Relaxed structures: SiGe

In SiGe, one Si atom in 27 was replaced by In, Sb or Bi. All runs used one cell of 54 atoms, in which the atoms and the lattice relaxed.

In substituting for Si in SiGe (F-43m), 1 in 27, relaxed in PBEsol:
{"group": "F-43m", "cell": {"a": 16.679}, "sites": [["Ge", "4c", 0.25, 0.25, 0.25], ["Ge", "16e", 0.0833, 0.0833, 0.5833], ["Ge", "16e", 0.0881, 0.0881, 0.9119], ["Ge", "24g", 0.083, 0.25, 0.75], ["Ge", "48h", 0.0832, 0.0832, 0.2497], ["In", "4a", 0, 0, 0], ["Si", "16e", 0.1666, 0.1666, 0.3334], ["Si", "16e", 0.1667, 0.1667, 0.6667], ["Si", "24f", 0, 0, 0.3333], ["Si", "48h", 0.0005, 0.1674, 0.8326]]}

Sb substituting for Si in SiGe (F-43m), 1 in 27, relaxed in PBEsol:
{"group": "F-43m", "cell": {"a": 16.672}, "sites": [["Ge", "4c", 0.25, 0.25, 0.25], ["Ge", "16e", 0.0833, 0.0833, 0.5833], ["Ge", "16e", 0.0904, 0.0904, 0.9096], ["Ge", "24g", 0.0838, 0.25, 0.75], ["Ge", "48h", 0.0831, 0.0831, 0.2506], ["Sb", "4a", 0, 0, 0], ["Si", "16e", 0.1665, 0.1665, 0.6665], ["Si", "16e", 0.1668, 0.1668, 0.3332], ["Si", "24f", 0, 0, 0.3338], ["Si", "48h", 0.0012, 0.1682, 0.1682]]}

Bi substituting for Si in SiGe (F-43m), 1 in 27, relaxed in PBEsol:
{"group": "F-43m", "cell": {"a": 16.701}, "sites": [["Bi", "4a", 0, 0, 0], ["Ge", "4c", 0.25, 0.25, 0.25], ["Ge", "16e", 0.0834, 0.0834, 0.5834], ["Ge", "16e", 0.0925, 0.0925, 0.9075], ["Ge", "24g", 0.0836, 0.25, 0.75], ["Ge", "48h", 0.0831, 0.0831, 0.2505], ["Si", "16e", 0.1666, 0.1666, 0.6666], ["Si", "16e", 0.1667, 0.1667, 0.3333], ["Si", "24f", 0, 0, 0.3338], ["Si", "48h", 0.001, 0.1684, 0.1684]]}
